Relaxed structures: Ag4HgGe2S7

In Ag4HgGe2S7, every S atom was replaced by O or Te. Each began in the structure of Ag4HgGe2S7, and the atoms and the lattice relaxed within its symmetry.

Ag4HgGe2S7 (Cc), relaxed in r2SCAN (VASP):
{"group": "Cc", "cell": {"a": 17.627, "b": 6.808, "c": 10.578, "beta": 92.78}, "sites": [["Ag", "4a", 0.0629, 0.2777, 0.3532], ["Ag", "4a", 0.2135, 0.3128, 0.0586], ["Ag", "4a", 0.2764, 0.1719, 0.4445], ["Ag", "4a", 0.4993, 0.3957, 0.4877], ["Ge", "4a", 0.1375, 0.1789, 0.6998], ["Ge", "4a", 0.3477, 0.3298, 0.772], ["Hg", "4a", 0.4283, 0.1636, 0.1765], ["S", "4a", 0.0491, 0.3305, 0.8104], ["S", "4a", 0.1064, 0.1258, 0.156], ["S", "4a", 0.1625, 0.3388, 0.528], ["S", "4a", 0.243, 0.1697, 0.843], ["S", "4a", 0.3131, 0.3587, 0.2399], ["S", "4a", 0.3893, 0.1864, 0.5997], ["S", "4a", 0.4327, 0.2874, 0.9299]]}

Ag4HgGe2S7 (Cc), relaxed in PBEsol (VASP):
{"group": "Cc", "cell": {"a": 17.497, "b": 6.754, "c": 10.387, "beta": 92.71}, "sites": [["Ag", "4a", 0.064, 0.2914, 0.3501], ["Ag", "4a", 0.2127, 0.319, 0.0609], ["Ag", "4a", 0.2766, 0.1717, 0.4449], ["Ag", "4a", 0.4973, 0.3867, 0.4913], ["Ge", "4a", 0.1372, 0.1761, 0.7015], ["Ge", "4a", 0.3475, 0.3298, 0.7726], ["Hg", "4a", 0.4282, 0.1701, 0.1695], ["S", "4a", 0.0468, 0.3301, 0.8123], ["S", "4a", 0.1059, 0.1315, 0.1547], ["S", "4a", 0.1632, 0.3376, 0.5258], ["S", "4a", 0.2433, 0.1668, 0.8491], ["S", "4a", 0.3118, 0.3557, 0.2405], ["S", "4a", 0.3896, 0.1842, 0.5967], ["S", "4a", 0.4373, 0.2935, 0.9294]]}

Ag4HgGe2O7 (Cc), relaxed in PBEsol (VASP):
{"group": "Cc", "cell": {"a": 14.264, "b": 5.791, "c": 9.739, "beta": 96.47}, "sites": [["Ag", "4a", 0.0099, 0.2026, 0.9796], ["Ag", "4a", 0.0942, 0.2312, 0.3647], ["Ag", "4a", 0.2102, 0.2376, 0.0536], ["Ag", "4a", 0.2802, 0.1751, 0.4474], ["Ge", "4a", 0.1306, 0.237, 0.7066], ["Ge", "4a", 0.3477, 0.375, 0.7818], ["Hg", "4a", 0.4169, 0.1313, 0.1111], ["O", "4a", 0.0407, 0.3764, 0.7872], ["O", "4a", 0.1019, 0.0561, 0.1745], ["O", "4a", 0.1508, 0.3867, 0.5565], ["O", "4a", 0.2396, 0.239, 0.8246], ["O", "4a", 0.3207, 0.3304, 0.2513], ["O", "4a", 0.3857, 0.2492, 0.6334], ["O", "4a", 0.4324, 0.3384, 0.927]]}

Ag4HgGe2Te7 (Cc), relaxed in PBEsol (VASP):
{"group": "Cc", "cell": {"a": 19.641, "b": 7.626, "c": 11.489, "beta": 92.84}, "sites": [["Ag", "4a", 0.0643, 0.3216, 0.3375], ["Ag", "4a", 0.2117, 0.3409, 0.063], ["Ag", "4a", 0.2772, 0.1791, 0.4452], ["Ag", "4a", 0.4926, 0.3652, 0.5004], ["Ge", "4a", 0.1379, 0.1671, 0.7075], ["Ge", "4a", 0.3487, 0.3297, 0.7759], ["Hg", "4a", 0.4261, 0.1847, 0.1587], ["Te", "4a", 0.0395, 0.326, 0.8144], ["Te", "4a", 0.1059, 0.1508, 0.1492], ["Te", "4a", 0.1626, 0.3322, 0.5175], ["Te", "4a", 0.2452, 0.1599, 0.8664], ["Te", "4a", 0.3097, 0.3456, 0.2403], ["Te", "4a", 0.3898, 0.1682, 0.5916], ["Te", "4a", 0.4504, 0.3099, 0.9318]]}
